Crystal record: SrIr2SnSb (P4/nmm)

The starting structure is a calculated one from the Open Quantum Materials Database.

Our DFT code relaxed the cell in r2SCAN, with our DFT code's soft PAW datasets, plane waves to 500 eV, Gaussian smearing of 0.1 eV. A copy was also relaxed with PBEsol (our DFT code), the machine-learned potential PET-OMAD-S and the hybrid HSE06 (our DFT code).

Computing times, on virtual CPUs of a shared Intel Xeon server
Method | k-points | One run
r2SCAN (our DFT code) | 8×8×3 | 2 min on 2 CPUs
r2SCAN (VASP) | 8×8×3 | not given
PBEsol (our DFT code) | 8×8×3 | 93 s on 2 CPUs
MGGAC (VASP) | 8×8×3 | not given
rSCAN (VASP) | 8×8×3 | not given
HSE06 (our DFT code) | 8×8×3 | 2 min on 8 CPUs
PET-OMAD-S | n/a | under 1 s on 1 CPU
One run is the wall time to compute the 10-atom cell from scratch, at fixed geometry with those k-points, plus any analysis of its bands, orbitals and charges, which differs between methods.

HSE06 tends to make a metal's bands too wide and its moments too large, so a GGA is often nearer to measurement. The density of states is a broadened average over interpolated bands, and can be 20% or more from the value at the Fermi level itself. The k-mesh alone can make changes of about 3% in the density of states, so its trend here is hardly resolved.

The crystal is tetragonal, P4/nmm (No. 129, origin choice 1), with a = 4.445 Å, c = 11.092 Å. Its sites are Sr 2c (1/2, 0, 0.2496); Sn 2b (0, 0, 1/2); Sb 2c (0, 1/2, 0.1317); Ir 2a (0, 0, 0), 2c (0, 1/2, 0.3660).

Formation energy (eV/atom): r2SCAN gives −0.566, PBEsol gives −0.482, PET-OMAD-S gives −0.478, HSE06 gives −0.593
Bulk modulus (GPa): PBEsol gives 122, PET-OMAD-S gives 115, HSE06 gives 125
Density of states within 0.4 eV of E_F (states/eV per atom): r2SCAN gives 0.55, PBEsol gives 0.57, HSE06 gives 0.43
Shear modulus (GPa): PBEsol gives 39, PET-OMAD-S gives 36, HSE06 gives 42

At 0 K, PBEsol finds no imaginary vibration at the zone centre.